Crystal record: Ba2AuIn7 (P-4m2)

Ba2AuIn7 was derived from Ba2AgIn7 (P-4m2) by replacing Ag by Au.

VASP relaxed the cell in r2SCAN, with PBE PAW potentials (In_d, Ba_sv_GW, Au), a 520 eV cutoff, Gaussian smearing of 0.1 eV. A copy was also relaxed with PBEsol (VASP) and the machine-learned potential PET-OMAD-S.

Computing times, on virtual CPUs of a shared Intel Xeon server
Method | k-points | One run
r2SCAN (VASP) | 7×7×3 | not given
r2SCAN (GPAW) | 7×7×3 | 9.5 min on 8 CPUs
PBEsol (VASP) | 7×7×3 | not given
LAK (VASP) | 7×7×3 | not given
MS0 (VASP) | 7×7×3 | not given
PET-OMAD-S | n/a | under 1 s on 1 CPU
One run is the wall time to compute the 10-atom cell from scratch, at fixed geometry with those k-points, plus any analysis of its bands, orbitals and charges, which differs between methods.

A machine-learned potential finds that this structure, once disturbed, distorts and gains at least 9 meV per atom. The density of states is a broadened average over interpolated bands, and can be 20% or more from the value at the Fermi level itself.

The crystal is tetragonal (P-4m2). Its primitive cell in POSCAR format:
Ba2AuIn7
1.0
4.9687 0 0
0 4.9687 0
0 0 11.8502
Au In Ba
1 7 2
Direct
0 0 0
0.5 0.5 0
0.5 0.5 0.5
0 0 0.5
0 0.5 0.638
0.5 0 0.362
0 0.5 0.8789
0.5 0 0.1211
0 0.5 0.2408
0.5 0 0.7592

Property | r2SCAN | PBEsol | PET-OMAD-S
Formation energy (eV/atom) | −0.532 | −0.431 | −0.417
Volume per atom (Å³) | 29.26 | 28.21 | 28.19
Density of states at E_F (states/eV per atom) | 0.34 | 0.35 | n/a

It has no band gap in r2SCAN. With 9×9×4 k-points in place of 7×7×3, r2SCAN gives a density of states at E_F of 0.39 states/eV per atom.

At 0 K, PET-OMAD-S finds a vibration that is very soft or unstable.